Relaxed structures: Mg3Sb2

Hydrostatic pressure was applied to Mg3Sb2. The atoms and the lattice relaxed at each pressure.

Mg3Sb2 (P-3m1), relaxed in PBE+D2 (Quantum ESPRESSO):
{"group": "P-3m1", "cell": {"a": 4.558, "c": 7.184}, "sites": [["Mg", "1a", 0, 0, 0], ["Mg", "2d", "1/3", "2/3", 0.3691], ["Sb", "2d", "1/3", "2/3", 0.7769]]}

Mg3Sb2 (P-3m1), relaxed in revTPSS (VASP):
{"group": "P-3m1", "cell": {"a": 4.573, "c": 7.213}, "sites": [["Mg", "1a", 0, 0, 0], ["Mg", "2d", "1/3", "2/3", 0.3674], ["Sb", "2d", "1/3", "2/3", 0.7753]]}

Mg3Sb2 (P-3m1), relaxed in PBE+D4 (CP2K):
{"group": "P-3m1", "cell": {"a": 4.562, "c": 7.304}, "sites": [["Mg", "1a", 0, 0, 0], ["Mg", "2d", "1/3", "2/3", 0.3745], ["Sb", "2d", "1/3", "2/3", 0.776]]}

Mg3Sb2 (P-3m1), at 1 GPa, relaxed in PBEsol (VASP):
{"group": "P-3m1", "cell": {"a": 4.525, "c": 7.125}, "sites": [["Mg", "1a", 0, 0, 0], ["Mg", "2d", "1/3", "2/3", 0.3677], ["Sb", "2d", "1/3", "2/3", 0.7774]]}

Mg3Sb2 (P-3m1), at 1 GPa, relaxed in revTPSS (VASP):
{"group": "P-3m1", "cell": {"a": 4.542, "c": 7.156}, "sites": [["Mg", "1a", 0, 0, 0], ["Mg", "2d", "1/3", "2/3", 0.3676], ["Sb", "2d", "1/3", "2/3", 0.7764]]}

Mg3Sb2 (P-3m1), at 2 GPa, relaxed in PBEsol (VASP):
{"group": "P-3m1", "cell": {"a": 4.498, "c": 7.075}, "sites": [["Mg", "1a", 0, 0, 0], ["Mg", "2d", "1/3", "2/3", 0.368], ["Sb", "2d", "1/3", "2/3", 0.7784]]}

Mg3Sb2 (P-3m1), at 2 GPa, relaxed in PBE+D2 (Quantum ESPRESSO):
{"group": "P-3m1", "cell": {"a": 4.495, "c": 7.077}, "sites": [["Mg", "1a", 0, 0, 0], ["Mg", "2d", "1/3", "2/3", 0.3694], ["Sb", "2d", "1/3", "2/3", 0.7783]]}

Mg3Sb2 (P-3m1), at 2 GPa, relaxed in revTPSS (VASP):
{"group": "P-3m1", "cell": {"a": 4.514, "c": 7.105}, "sites": [["Mg", "1a", 0, 0, 0], ["Mg", "2d", "1/3", "2/3", 0.3679], ["Sb", "2d", "1/3", "2/3", 0.7775]]}

Mg3Sb2 (P-3m1), at 2 GPa, relaxed in PBE+D4 (CP2K):
{"group": "P-3m1", "cell": {"a": 4.511, "c": 7.166}, "sites": [["Mg", "1a", 0, 0, 0], ["Mg", "2d", "1/3", "2/3", 0.3698], ["Sb", "2d", "1/3", "2/3", 0.7775]]}

Mg3Sb2 (P-3m1), at 3 GPa, relaxed in PBEsol (VASP):
{"group": "P-3m1", "cell": {"a": 4.472, "c": 7.028}, "sites": [["Mg", "1a", 0, 0, 0], ["Mg", "2d", "1/3", "2/3", 0.3682], ["Sb", "2d", "1/3", "2/3", 0.7792]]}

Mg3Sb2 (P-3m1), at 3 GPa, relaxed in revTPSS (VASP):
{"group": "P-3m1", "cell": {"a": 4.488, "c": 7.058}, "sites": [["Mg", "1a", 0, 0, 0], ["Mg", "2d", "1/3", "2/3", 0.3681], ["Sb", "2d", "1/3", "2/3", 0.7784]]}

Mg3Sb2 (P-3m1), at 3 GPa, relaxed in PBE+D4 (CP2K):
{"group": "P-3m1", "cell": {"a": 4.475, "c": 7.147}, "sites": [["Mg", "1a", 0, 0, 0], ["Mg", "2d", "1/3", "2/3", 0.3745], ["Sb", "2d", "1/3", "2/3", 0.7788]]}

Mg3Sb2 (P-3m1), at 4 GPa, relaxed in PBEsol (VASP):
{"group": "P-3m1", "cell": {"a": 4.449, "c": 6.986}, "sites": [["Mg", "1a", 0, 0, 0], ["Mg", "2d", "1/3", "2/3", 0.3684], ["Sb", "2d", "1/3", "2/3", 0.78]]}

Mg3Sb2 (P-3m1), at 4 GPa, relaxed in revTPSS (VASP):
{"group": "P-3m1", "cell": {"a": 4.464, "c": 7.015}, "sites": [["Mg", "1a", 0, 0, 0], ["Mg", "2d", "1/3", "2/3", 0.3684], ["Sb", "2d", "1/3", "2/3", 0.7792]]}

Mg3Sb2 (P-3m1), at 4 GPa, relaxed in PBE+D4 (CP2K):
{"group": "P-3m1", "cell": {"a": 4.454, "c": 7.091}, "sites": [["Mg", "1a", 0, 0, 0], ["Mg", "2d", "1/3", "2/3", 0.3726], ["Sb", "2d", "1/3", "2/3", 0.7793]]}
